Trigonal Hg3Mg4S3Te4 from first principles

Hg3Mg4S3Te4 was modelled from Cd3Zn4S3Te4 (R3m; itself made from ZnTe by substitution) by replacing Cd by Hg, then replacing Zn by Mg.

How was it computed?
The geometry is from r2SCAN (VASP, 500 eV cutoff) under symmetry constraints. Single-point runs followed with HLE16 (VASP). Values from PBEsol (VASP) and the machine-learned potential PET-OMat-S follow a separate relaxation.

Computing times, on virtual CPUs of a shared Intel Xeon server
Method | k-points | One run
r2SCAN (VASP) | 9×9×9 | 8.8 min on 16 CPUs
PBEsol (VASP) | 9×9×9 | 2.3 min on 16 CPUs
HLE16 (VASP) | 9×9×9 | 8.9 min on 2 CPUs
PET-OMat-S | n/a | under 1 s on 1 CPU
One run is the wall time to compute the 14-atom cell from scratch, at fixed geometry with those k-points, plus any analysis of its bands, orbitals and charges, which differs between methods.

Spin-orbit coupling is left out of the properties listed below, though the crystal holds Hg and Te. The formation energy's elemental references include the S8 molecule. HLE16 is the GGA HCTH with its exchange raised by a quarter and its correlation halved, for band gaps.

Where are the atoms?
The crystal is trigonal (R3m). Its primitive cell in extended XYZ format, in Å:
14
Lattice="2.1871 3.7882 0 -2.1871 3.7882 0 0 -2.5254 25.1247" pbc="T T T"
S 0 5.051 22.643
S 0 2.525 15.546
S 0 5.051 0.577
Mg 0 2.525 23.262
Mg 0 5.051 20.199
Mg 0 0 5.043
Mg 0 2.525 1.193
Hg 0 0 16.301
Hg 0 2.525 12.998
Hg 0 5.051 9.032
Te 0 0 19.147
Te 0 5.051 11.824
Te 0 0 7.841
Te 0 2.525 3.985

What does the calculation predict?
Property | r2SCAN | PBEsol | PET-OMat-S | HLE16
Band gap (eV) | 0.00 | 0.00 | n/a | 0.21
Formation energy (eV/atom) | −0.787 | −0.642 | −0.656 | n/a
Volume per atom (Å³) | 29.74 | 29.26 | 30.60 | n/a
Bulk modulus (GPa) | n/a | n/a | 39 | n/a

It has no band gap in r2SCAN.

What is known of its stability?
At 0 K, PET-OMat-S finds no imaginary vibration in a supercell of 56 atoms.